Tetragonal AgRbClBr from first principles

AgRbClBr was modelled from AgTlClBr (P4/mmm; itself made from TlBr by substitution) by replacing Tl by Rb.

GPAW relaxed the cell in PBE, with GPAW's PBE PAW data sets, plane waves to 550 eV, Gaussian smearing of 0.1 eV. That geometry also served for the hybrid HSEsol (VASP). A copy was also relaxed with the machine-learned potential PET-MAD-S 1.6.

Computing times, on virtual CPUs of a shared server
Method | k-points | One run
PBE (GPAW) | 8×8×6 | 4.9 min on 2 CPUs
LAK (VASP) | 8×8×6 | not given
HSEsol (VASP) | 4×4×3 | not given
PET-MAD-S 1.6 | n/a | under 1 s on 1 CPU
One run is the wall time to compute the 4-atom cell from scratch, at fixed geometry with those k-points, plus any analysis of its bands, orbitals and charges, which differs between methods.

A machine-learned potential finds that this structure, once disturbed, distorts and gains at least 174 meV per atom. The HSEsol k-mesh misses a band edge, which was reached by a step of 0.21 eV along the PBE bands. The formation energy's elemental references include the Br2 molecule.

{"space_group": "P4/mmm (No. 123)", "abc_angstrom": [4.636, 4.636, 6.032], "angles": [90, 90, 90], "sites": [["Cl", "1c", 0.5, 0.5, 0], ["Br", "1b", 0, 0, 0.5], ["Ag", "1a", 0, 0, 0], ["Rb", "1d", 0.5, 0.5, 0.5]]}

At 0 K, local-orbital LDA in the program SIESTA finds it unstable, with imaginary vibration at the zone centre (down to 104i cm⁻¹).

Property | Method and value
Band gap (eV) | PBE gives 1.30, HSEsol gives 2.58
Formation energy (eV/atom) | PBE gives −1.009, PET-MAD-S 1.6 gives −1.201
Volume per atom (Å³) | PBE gives 32.42, PET-MAD-S 1.6 gives 30.79
Bulk modulus (GPa) | PET-MAD-S 1.6 gives 24
Harmonic-mean electron mass (m_e) | PBE gives 0.328

In PBE the gap is indirect; the valence edge is mainly Ag d and Br p; the conduction edge is mainly Ag s. Local-orbital LDA in the program SIESTA disagrees on the volume per atom, giving 27.70 Å³.